Relaxed structures: MgCdZn2S4

Biaxial strain was applied to MgCdZn2S4 in the (0001) plane. Positive strain is tensile. The atoms and the rest of the lattice relaxed, so that the only stress is the imposed one.

MgCdZn2S4 (P3m1), -1.5% biaxial strain in the (0001) plane, relaxed in r2SCAN:
{"group": "P3m1", "cell": {"a": 3.877, "c": 13.103}, "sites": [["Cd", "1a", 0, 0, 0.4948], ["Mg", "1a", 0, 0, 0.9993], ["S", "1a", 0, 0, 0.3021], ["S", "1a", 0, 0, 0.8124], ["S", "1b", "1/3", "2/3", 0.577], ["S", "1c", "2/3", "1/3", 0.0663], ["Zn", "1b", "1/3", "2/3", 0.7541], ["Zn", "1c", "2/3", "1/3", 0.244]]}

MgCdZn2S4 (P3m1), -1.5% biaxial strain in the (0001) plane, relaxed in PBEsol:
{"group": "P3m1", "cell": {"a": 3.853, "c": 13.034}, "sites": [["Cd", "1a", 0, 0, 0.4947], ["Mg", "1a", 0, 0, 0.9989], ["S", "1a", 0, 0, 0.3028], ["S", "1a", 0, 0, 0.8112], ["S", "1b", "1/3", "2/3", 0.5763], ["S", "1c", "2/3", "1/3", 0.0676], ["Zn", "1b", "1/3", "2/3", 0.7534], ["Zn", "1c", "2/3", "1/3", 0.2451]]}

MgCdZn2S4 (P3m1), -0.75% biaxial strain in the (0001) plane, relaxed in r2SCAN:
{"group": "P3m1", "cell": {"a": 3.907, "c": 13.033}, "sites": [["Cd", "1a", 0, 0, 0.4957], ["Mg", "1a", 0, 0, 0], ["S", "1a", 0, 0, 0.3016], ["S", "1a", 0, 0, 0.8119], ["S", "1b", "1/3", "2/3", 0.5763], ["S", "1c", "2/3", "1/3", 0.0656], ["Zn", "1b", "1/3", "2/3", 0.7546], ["Zn", "1c", "2/3", "1/3", 0.2444]]}

MgCdZn2S4 (P3m1), -0.75% biaxial strain in the (0001) plane, relaxed in PBEsol:
{"group": "P3m1", "cell": {"a": 3.882, "c": 12.961}, "sites": [["Cd", "1a", 0, 0, 0.4956], ["Mg", "1a", 0, 0, 0.9996], ["S", "1a", 0, 0, 0.3023], ["S", "1a", 0, 0, 0.8107], ["S", "1b", "1/3", "2/3", 0.5756], ["S", "1c", "2/3", "1/3", 0.0668], ["Zn", "1b", "1/3", "2/3", 0.7539], ["Zn", "1c", "2/3", "1/3", 0.2455]]}

MgCdZn2S4 (P3m1), +0.75% biaxial strain in the (0001) plane, relaxed in r2SCAN:
{"group": "P3m1", "cell": {"a": 3.966, "c": 12.892}, "sites": [["Cd", "1a", 0, 0, 0.4976], ["Mg", "1a", 0, 0, 0.0014], ["S", "1a", 0, 0, 0.3006], ["S", "1a", 0, 0, 0.811], ["S", "1b", "1/3", "2/3", 0.5748], ["S", "1c", "2/3", "1/3", 0.0641], ["Zn", "1b", "1/3", "2/3", 0.7555], ["Zn", "1c", "2/3", "1/3", 0.2451]]}

MgCdZn2S4 (P3m1), +0.75% biaxial strain in the (0001) plane, relaxed in PBEsol:
{"group": "P3m1", "cell": {"a": 3.941, "c": 12.815}, "sites": [["Cd", "1a", 0, 0, 0.4975], ["Mg", "1a", 0, 0, 0.0011], ["S", "1a", 0, 0, 0.3012], ["S", "1a", 0, 0, 0.8097], ["S", "1b", "1/3", "2/3", 0.5741], ["S", "1c", "2/3", "1/3", 0.0652], ["Zn", "1b", "1/3", "2/3", 0.7549], ["Zn", "1c", "2/3", "1/3", 0.2463]]}

MgCdZn2S4 (P3m1), +1.5% biaxial strain in the (0001) plane, relaxed in r2SCAN:
{"group": "P3m1", "cell": {"a": 3.995, "c": 12.822}, "sites": [["Cd", "1a", 0, 0, 0.4985], ["Mg", "1a", 0, 0, 0.0021], ["S", "1a", 0, 0, 0.3001], ["S", "1a", 0, 0, 0.8105], ["S", "1b", "1/3", "2/3", 0.5741], ["S", "1c", "2/3", "1/3", 0.0633], ["Zn", "1b", "1/3", "2/3", 0.7559], ["Zn", "1c", "2/3", "1/3", 0.2455]]}

MgCdZn2S4 (P3m1), +1.5% biaxial strain in the (0001) plane, relaxed in PBEsol:
{"group": "P3m1", "cell": {"a": 3.97, "c": 12.742}, "sites": [["Cd", "1a", 0, 0, 0.4984], ["Mg", "1a", 0, 0, 0.0019], ["S", "1a", 0, 0, 0.3007], ["S", "1a", 0, 0, 0.8093], ["S", "1b", "1/3", "2/3", 0.5733], ["S", "1c", "2/3", "1/3", 0.0644], ["Zn", "1b", "1/3", "2/3", 0.7554], ["Zn", "1c", "2/3", "1/3", 0.2466]]}

MgCdZn2S4 (P3m1), +1.5% biaxial strain in the (0001) plane, other dimensions held, relaxed in r2SCAN:
{"group": "P3m1", "cell": {"a": 3.995, "c": 12.963}, "sites": [["Cd", "1a", 0, 0, 0.498], ["Mg", "1a", 0, 0, 0.0016], ["S", "1a", 0, 0, 0.3008], ["S", "1a", 0, 0, 0.8109], ["S", "1b", "1/3", "2/3", 0.5745], ["S", "1c", "2/3", "1/3", 0.0641], ["Zn", "1b", "1/3", "2/3", 0.7551], ["Zn", "1c", "2/3", "1/3", 0.2451]]}

MgCdZn2S4 (P3m1), +1.5% biaxial strain in the (0001) plane, other dimensions held, relaxed in PBEsol:
{"group": "P3m1", "cell": {"a": 3.97, "c": 12.889}, "sites": [["Cd", "1a", 0, 0, 0.4979], ["Mg", "1a", 0, 0, 0.0013], ["S", "1a", 0, 0, 0.3014], ["S", "1a", 0, 0, 0.8096], ["S", "1b", "1/3", "2/3", 0.5737], ["S", "1c", "2/3", "1/3", 0.0653], ["Zn", "1b", "1/3", "2/3", 0.7545], ["Zn", "1c", "2/3", "1/3", 0.2463]]}
